Computed properties of BeO2 (Pa-3)

BeO2 was modelled from MgO2 (Pa-3) by replacing Mg by Be.

Method
The geometry is from HSE06 (VASP, 520 eV cutoff) under symmetry constraints. Values from r2SCAN (VASP), the machine-learned potential MACE-MPA-0 and r2SCAN+D4 (VASP) follow a separate relaxation.

Computing times, on virtual CPUs of a shared Intel Xeon server
Method | k-points | One run
HSE06 (VASP) | 4×4×4 | 5.5 min on 4 CPUs
r2SCAN (VASP) | 7×7×7 | 55 s on 1 CPU
r2SCAN+D4 (VASP) | 7×7×7 | 82 s on 1 CPU
TM (VASP) | 7×7×7 | 65 s on 1 CPU
HSE12s (VASP) | 4×4×4 | 2.6 min on 8 CPUs
HSE06+BSE (VASP) | 5×5×5 | 7.4 min on 16 CPUs
MACE-MPA-0 | n/a | under 1 s on 1 CPU
One run is the wall time to compute the 12-atom cell from scratch, at fixed geometry with those k-points, plus any analysis of its bands, orbitals and charges, which differs between methods. Semilocal runs correct the energies, forces and stresses of HSE06 (VASP) and HSE12s (VASP) for a coarse k-mesh, and a single run's time leaves them out. The time of a method with +BSE in its name includes its semilocal bands and screening, but not the run whose gap it borrows.

The HSE06 k-mesh is coarse, which can put its gap about 0.05 eV off.

Properties
Property | HSE06 | r2SCAN | MACE-MPA-0 | r2SCAN+D4
Band gap (eV) | 6.77 | 4.71 | n/a | 4.73
Formation energy (eV/atom) | −1.443 | −1.560 | −1.339 | −1.617
Volume per atom (Å³) | 6.46 | 6.54 | 7.22 | 6.49
Bulk modulus (GPa) | n/a | n/a | 189 | n/a
Harmonic-mean electron mass (m_e) | 1.418 | 1.742 | n/a | 1.739
Shear modulus (GPa) | n/a | n/a | 52 | n/a
Debye temperature from elasticity (K) | n/a | n/a | 709 | n/a

In HSE06 the gap is indirect; the valence edge is mainly O p. PBEsol in the program VASP disagrees on the shear modulus, giving 169 GPa. Excitons were added by the Bethe-Salpeter equation (HSE06+BSE, in VASP), on PBEsol bands moved rigidly to the gap of HSE06. In tests, such excitons' binding energies lay up to 35% above those of published calculations. The ions are held still. In a polar crystal their screening weakens the real binding, at times severalfold if it is well under 1 eV. The equation's k-mesh and limited bands can put its refractive index 5% off, or 10% near the absorption edge. HSE06's gap is often 1 to 3 eV too narrow in a wide-gap crystal, and about 1 eV in a thin film, which puts the excitons too low by as much, and an index up to 15% too high. In HSE06+BSE, the lowest direct exciton's binding energy is 2.16 eV, the lowest bright exciton's energy is 4.95 eV and the mean refractive index at 589 nm is 1.91. The binding energy counts from the smallest direct gap, and that exciton is dark or weak.

Stability
At 0 K, PBEsol in the program VASP finds no imaginary vibration at the zone centre, though MACE-MPA-0 finds it unstable, with imaginary vibration at the zone centre (down to 111i cm⁻¹).

Structure
The crystal is cubic (Pa-3). Its primitive cell in extended XYZ format, in Å:
12
Lattice="4.2634 0 0 0 4.2634 0 0 0 4.2634" pbc="T T T"
O 1.717 1.717 1.717
O 2.546 2.546 2.546
O 0.415 2.546 3.849
O 3.849 1.717 0.415
O 3.849 0.415 2.546
O 0.415 3.849 1.717
O 2.546 3.849 0.415
O 1.717 0.415 3.849
Be 0 0 0
Be 2.132 0 2.132
Be 2.132 2.132 0
Be 0 2.132 2.132

Be has 6 O at 1.81 Å.